Crystal record: PrV4P12 (Immm)

The starting structure is that of PrFe4As12 (Im-3), with Fe replaced by V, and As replaced by P.

Method
VASP relaxed the atoms and the lattice in PBE, with PBE PAW potentials (P, V_pv, Pr_3), a 520 eV cutoff, Gaussian smearing of 0.1 eV and 5×5×5 k-points along the computed cell's own vectors. The spins are collinear and spin–orbit coupling is left out, so no moment has an orbital part. An atom's moment is the part within a sphere round it, so the atoms' moments needn't add up to the cell's. In a test, such moments on V to Ni lay typically 0.2 to 0.4 μB from measured ordered moments. In a test, a search of spin orders like the one below ended with antiparallel spins for three in four known antiferromagnets, and with parallel ones for seven in eight ferromagnets.

Computing times, on virtual CPUs of a shared server
Method | k-points | Work | Runs | Total CPU time
PBE (VASP) | 5×5×5 | 1 cell of 17 atoms, relaxed | 8 | 2 h
A total includes any relaxation, mostly from another method's geometry, and further runs for band edges, spin states, other properties or references, whose cells and meshes can differ.

A machine-learned potential finds that the relaxed structure, once disturbed, distorts and gains about 16 meV per atom or more. The 4f electrons of Pr are frozen in the core, as in Pr³⁺, so no computed moment includes theirs. By Hund's rules the free ion has 3.2 μB, from spin and orbit together, and a crystal's field can lower that. The PBE formation energy is against the pure elements, each relaxed by the same method, and has no fitted corrections. In a test on known compounds, such values lay typically 0.05 eV per atom from measured enthalpies, and over 0.18 in one case of ten. It doesn't show whether the crystal is stable against other compounds.

Structure
The crystal is orthorhombic (Immm). Its 17-atom cell in extended XYZ format, in Å:
17
Lattice="-4.152 4.1723 4.1016 4.152 -4.1723 4.1016 4.152 4.1723 -4.1016" pbc="T T T"
P 3.013 4.172 -1.175
P 1.139 0 5.277
P 3.013 4.172 1.175
P 1.139 0 2.926
P 4.152 -1.171 2.975
P 0 5.344 1.127
P 4.152 1.171 2.975
P 0 3.001 1.127
P -1.169 3.039 4.102
P 5.321 1.133 0
P 1.169 3.039 4.102
P 2.983 1.133 0
V 2.076 2.086 -2.051
V -2.076 2.086 2.051
V 2.076 -2.086 2.051
V 2.076 2.086 2.051
Pr 0 0 0

Spin moments in μB, without the 4f electrons of Pr, in the same order of atoms:
PBE: −0.08 −0.08 0.08 0.08 0.00 0.00 0.00 0.00 0.00 0.00 0.00 0.00 1.45 1.45 −1.45 −1.45 0.00

Results
Property | Method and value
Net spin moment of the 17-atom cell, without the 4f electrons of Pr | PBE gives 0.00 μB
Formation energy | PBE gives −0.359 eV/atom
Volume | PBE gives 16.72 Å³ per atom

In PBE the state given has antiparallel spins that cancel, and no gap or one of under 0.1 eV. Its spins started with sizes of 2.5 μB on V. The crystal was first relaxed from a start with parallel spins, and two other patterns of signs were then tried at that geometry. The lower lay 32 meV per atom of V below the first state, so it was relaxed in its turn and is the one given. The first had parallel spins, with a net moment of 6.48 μB for this cell. An order that wasn't tried may lie lower. The relaxation kept the symmetry of the atoms and their starting spins. Any distortions of under 0.02 Å were then averaged out. The crystal started in the space group Im-3 and ended in Immm. That change may belong to this one state at 0 K, and need not be seen in a sample.